Crystal record: Mn3NiC (P4/mmm)

Mn3NiC was built from Mn3NiN (P4/mmm; itself made from Mn4N by substitution) by replacing N by C.

How was it computed?
VASP relaxed the cell in PBEsol, with PBE PAW potentials (C, Mn_pv, Ni), a 520 eV cutoff, Gaussian smearing of 0.1 eV.

Computing times, on virtual CPUs of a shared server
Method | k-points | One run
PBEsol (VASP) | 10×10×10 | 13 min on 6 CPUs
One run is the wall time to compute the 5-atom cell from scratch, at fixed geometry with those k-points, plus any analysis of its bands, orbitals and charges, which differs between methods.

The spins were started parallel, and another order may lie lower.

Where are the atoms?
The crystal is tetragonal (P4/mmm). Its primitive cell in extended XYZ format, in Å:
5
Lattice="2.6557 0 2.6557 2.6557 0 -2.6557 0 3.7239 0" pbc="T T T"
C 2.656 1.862 0
Mn 0 0 0
Mn 1.328 1.862 1.328
Mn 1.328 1.862 -1.328
Ni 2.656 0 0

What does the calculation predict?
Property | PBEsol

PBE in the program Quantum ESPRESSO has no result, as it failed a test of convergence. Local-orbital PBE in the program CP2K has no result, as it didn't converge within the allowed steps.

What is known of its stability?
In PBEsol it is unstable against its elements.